Crystal record: Ta2WTiSe8 (P-6m2)

This crystal was modelled from Ta2WMoSe8 (P-6m2; itself made from MoSe2 by substitution) by replacing Mo by Ti.

Structure relaxed by r2SCAN+D3(BJ) in the program VASP. Also run on that structure: the hybrid HSE06+D3(BJ) (VASP) and vdW-DF3-opt1 (Quantum ESPRESSO). Relaxed separately: rev-vdW-DF2 (VASP).

Computing times, on virtual CPUs of a shared Intel Xeon server
Method | k-points | One run
r2SCAN+D3(BJ) (VASP) | 10×10×1 | not given
r2SCAN+D3(BJ) (GPAW) | 10×10×1 | 2.3 min on 8 CPUs
rev-vdW-DF2 (VASP) | 10×10×1 | not given
vdW-DF3-opt1 (Quantum ESPRESSO) | 10×10×1 | not given
r2SCAN+rVV10 (VASP) | 10×10×1 | not given
HSE06+D3(BJ) (VASP) | 10×10×1 | not given
One run is the wall time to compute the 12-atom cell from scratch, at fixed geometry with those k-points, plus any analysis of its bands, orbitals and charges, which differs between methods. HSE06+D3(BJ) (VASP) takes its exact exchange from every second k-point along each axis.

HSE06+D3(BJ) tends to make a metal's bands too wide and its moments too large, so a GGA is often nearer to measurement. vdW-DF3-opt1 is a nonlocal van der Waals functional of the third generation, whose exchange and kernel were fitted together to molecular dimers. The density of states is a broadened average over interpolated bands, and can be 20% or more from the value at the Fermi level itself.

data_Ta2WTiSe8
_symmetry_space_group_name_H-M 'P-6m2'
_symmetry_Int_Tables_number 187
_cell_length_a 3.417
_cell_length_b 3.417
_cell_length_c 25.849
_cell_angle_alpha 90
_cell_angle_beta 90
_cell_angle_gamma 120
loop_
_atom_site_label
_atom_site_fract_x
_atom_site_fract_y
_atom_site_fract_z
Se1 0.6667 0.3333 0.315
Se2 0 0 0.0628
Se3 0.6667 0.3333 0.1856
Se4 0 0 0.4375
Ti1 0.6667 0.3333 0.5
Ta1 0 0 0.2504
W1 0.6667 0.3333 0

Property | Method and value
Formation energy (eV/atom) | r2SCAN+D3(BJ) gives −0.895, rev-vdW-DF2 gives −0.787
Volume per atom (Å³) | r2SCAN+D3(BJ) gives 21.78, rev-vdW-DF2 gives 21.76
Density of states within 0.4 eV of E_F (states/eV per atom) | r2SCAN+D3(BJ) gives 0.43, HSE06+D3(BJ) gives 0.28, rev-vdW-DF2 gives 0.49, vdW-DF3-opt1 gives 0.49

It has no band gap in r2SCAN+D3(BJ). It has none in HSE06+D3(BJ) either.